Computed properties of Sr6SiGeN6 (R3)

Sr6SiGeN6 was modelled from Sr3GeN3 (R-3) by replacing 50% of the Ge by Si in an ordered pattern.

Method
VASP relaxed the cell in r2SCAN, with PBE PAW potentials (N, Si, Ge_d, Sr_sv), a 520 eV cutoff, Gaussian smearing of 0.02 eV. That geometry also served for the hybrid HSE06 (VASP). A copy was also relaxed with PBEsol (GPAW).

Computing times, on virtual CPUs of a shared AMD EPYC server
Method | k-points | One run
r2SCAN (VASP) | 4×4×4 | not given
r2SCAN (GPAW) | 4×4×4 | 9.2 min on 8 CPUs
PBEsol (GPAW) | 4×4×4 | 4.6 min on 2 CPUs
GLLB-SC (GPAW) | 4×4×4 | 3.9 min on 2 CPUs
rMGGAC (VASP) | 4×4×4 | not given
HSE06 (VASP) | 2×2×2 | not given
One run is the wall time to compute the 14-atom cell from scratch, at fixed geometry with those k-points, plus any analysis of its bands, orbitals and charges, which differs between methods.

Structure
data_Sr6SiGeN6
_symmetry_space_group_name_H-M 'R3'
_symmetry_Int_Tables_number 146
_cell_length_a 9.627
_cell_length_b 9.627
_cell_length_c 9.743
_cell_angle_alpha 90
_cell_angle_beta 90
_cell_angle_gamma 120
loop_
_atom_site_label
_atom_site_fract_x
_atom_site_fract_y
_atom_site_fract_z
N1 0.4602 0.1691 0.027
N2 0.193 0.1555 0.3125
Si1 0 0 0.3598
Ge1 0 0 0.6228
Sr1 0.0528 0.2834 0.1705
Sr2 0.6158 0.0539 0.1624

Properties
Property | Method and value
Band gap (eV) | r2SCAN gives 0.42, HSE06 gives 0.76, PBEsol gives 0.28
Formation energy (eV/atom) | r2SCAN gives −0.964, PBEsol gives −0.856
Volume per atom (Å³) | r2SCAN gives 18.62, PBEsol gives 18.27
Harmonic-mean electron mass (m_e) | r2SCAN gives 1.208

In r2SCAN the gap is indirect; the conduction edge is mainly N p and Sr d. GLLB-SC in the program GPAW disagrees on the band gap, giving 1.18 eV. The hybrid M08-SO in the program VASP has no result, as it failed a test of convergence.

Stability
At 0 K, the machine-learned potential MACE-MPA-0 finds no imaginary vibration at the zone centre. Its r2SCAN energy of mixing from Sr3GeN3 and Sr3SiN3 in the R-3 structure is −7 meV/atom.